Relaxed structures: In3GaAs3Sb

In In3GaAs3Sb, a fraction x of the As atoms was replaced by N. Every composition used one cell of 8 atoms with 3 of these sites, and the atoms and the lattice relaxed.

In3GaAs2NSb (Cm), unstable to distortion according to a learned potential, relaxed in PBEsol (VASP):
{"group": "Cm", "cell": {"a": 13.872, "b": 3.997, "c": 7.172, "beta": 99.63}, "sites": [["As", "2a", 0.0048, 0.5, 0.4796], ["As", "2a", 0.2525, 0, 0.7762], ["Ga", "2a", 0.0379, 0.5, 0.1247], ["In", "2a", 0.0564, 0, 0.7231], ["In", "2a", 0.3163, 0, 0.4641], ["In", "2a", 0.3466, 0.5, 0.9509], ["N", "2a", 0.0047, 0, 0.0028], ["Sb", "2a", 0.2307, 0.5, 0.2286]]}

In3GaAsN2Sb (Cm), relaxed in PBEsol (VASP):
{"group": "Cm", "cell": {"a": 13.074, "b": 3.819, "c": 6.817, "beta": 99.99}, "sites": [["As", "2a", 0.0023, 0, 0.9986], ["Ga", "2a", 0.4641, 0, 0.769], ["In", "2a", 0.1563, 0.5, 0.5046], ["In", "2a", 0.2047, 0, 0.1182], ["In", "2a", 0.4204, 0.5, 0.3453], ["N", "2a", 0.2513, 0.5, 0.2707], ["N", "2a", 0.4883, 0, 0.4928], ["Sb", "2a", 0.2627, 0, 0.7507]]}

In3GaN3Sb (Cm), relaxed in r2SCAN (our DFT code):
{"group": "Cm", "cell": {"a": 13.389, "b": 3.4, "c": 7.188, "beta": 105.96}, "sites": [["Ga", "2a", 0.011, 0.5, 0.208], ["In", "2a", 0.1018, 0, 0.6264], ["In", "2a", 0.3186, 0.5, 0.9095], ["In", "2a", 0.3503, 0, 0.4953], ["N", "2a", 0.0134, 0.5, 0.4912], ["N", "2a", 0.27, 0, 0.7214], ["N", "2a", 0.4701, 0.5, 0.0909], ["Sb", "2a", 0.2148, 0.5, 0.2072]]}

In3GaN3Sb (Cm), relaxed in PBEsol (VASP):
{"group": "Cm", "cell": {"a": 13.352, "b": 3.388, "c": 7.117, "beta": 105.85}, "sites": [["Ga", "2a", 0.0111, 0.5, 0.2106], ["In", "2a", 0.1014, 0, 0.6351], ["In", "2a", 0.32, 0.5, 0.9081], ["In", "2a", 0.3489, 0, 0.4904], ["N", "2a", 0.0133, 0.5, 0.4949], ["N", "2a", 0.27, 0, 0.7199], ["N", "2a", 0.472, 0.5, 0.0892], ["Sb", "2a", 0.2132, 0.5, 0.2017]]}
